Crystal record: Ba2NiGaF9 (P21)

The starting structure is that of Ba2CuAlF9 (P21), with Cu replaced by Ni, and Al replaced by Ga.

VASP relaxed the atoms and the lattice in PBE+U, with PBE PAW potentials (F, Ni_pv, Ga_d, Ba_sv_GW), a 520 eV cutoff, Gaussian smearing of 0.05 eV, U = 6.2 eV on Ni d and 4×3×3 k-points along the computed cell's own vectors. r2SCAN was run once at that geometry, with no U, from the same starting spins. The spins are collinear and spin–orbit coupling is left out, so no moment has an orbital part. An atom's moment is the part within a sphere round it, so the atoms' moments needn't add up to the cell's. In a test, such moments on V to Ni lay typically 0.2 to 0.4 μB from measured ordered moments. In a test, a search of spin orders like the one below ended with antiparallel spins for three in four known antiferromagnets, and with parallel ones for seven in eight ferromagnets.

Computing times, on virtual CPUs of a shared Intel Xeon server
Method | k-points | Work | Runs | Total CPU time
PBE+U (VASP) | 4×3×3 | 1 cell of 26 atoms, relaxed | 3 | 4.4 h
r2SCAN (VASP) | 4×3×3 | 1 cell of 26 atoms, fixed geometry | 1 | 2.8 h
A total includes any relaxation, mostly from another method's geometry, and further runs for band edges, spin states, other properties or references, whose cells and meshes can differ.

The PBE+U formation energy is against the pure elements, each relaxed by the same method but with no U on Ni. It includes the fitted corrections of Wang et al. (2021) that the Materials Project uses: −0.462 eV for each F and −2.541 eV for each Ni. In a test on known compounds, such values lay typically 0.05 eV per atom from measured enthalpies, and over 0.18 in one case of ten. It doesn't show whether the crystal is stable against other compounds.

Property | Method and value
Net spin moment of the 26-atom cell | PBE+U gives 4.00 μB, r2SCAN gives 4.01 μB
Formation energy | PBE+U gives −3.421 eV/atom
Volume | PBE+U gives 14.95 Å³ per atom

In PBE+U the state given has parallel spins, and a gap at the computed k-points. Its spins started with sizes of 3 μB on Ni. The crystal was first relaxed from a start with parallel spins, and one other pattern of signs was then tried at that geometry. The first state is the one given. The other had antiparallel spins that cancel, and lay within 1 meV per atom of Ni of it, above or below. So small a difference leaves the true order open. The relaxation kept the symmetry of the atoms and their starting spins. Any distortions of under 0.02 Å were then averaged out.

The crystal is monoclinic, P21 (No. 4), with a = 5.706 Å, b = 7.525 Å, c = 9.057 Å, β = 91.5°. These and the sites are of the conventional cell, and the computed one has 26 atoms.

Element | Site | Position | Spin moment in PBE+U (μB) | Spin moment in r2SCAN (μB)
F | 2a | 0.0087, 0.8513, 0.1700 | 0.03 | 0.04
F | 2a | 0.0147, 0.6970, 0.6727 | 0.00 | 0.00
F | 2a | 0.5076, 0.8197, 0.1668 | 0.03 | 0.05
F | 2a | 0.5025, 0.1839, 0.3251 | 0.00 | 0.00
F | 2a | 0.1967, 0.5211, 0.0804 | 0.03 | 0.05
F | 2a | 0.2542, 0.8394, 0.4486 | 0.01 | 0.02
F | 2a | 0.0283, 0.0534, 0.6377 | 0.02 | 0.02
F | 2a | 0.7166, 0.3945, 0.1280 | 0.00 | 0.00
F | 2a | 0.5066, 0.0407, 0.6334 | 0.02 | 0.02
Ni | 2a | 0.2449, 0.6823, 0.2457 | 1.83 | 1.75
Ga | 2a | 0.7368, 0.3643, 0.3318 | 0.00 | 0.01
Ba | 2a | 0.2230, 0.1687, 0.0550 | 0.00 | 0.00
Ba | 2a | 0.2465, 0.3838, 0.5929 | 0.00 | 0.00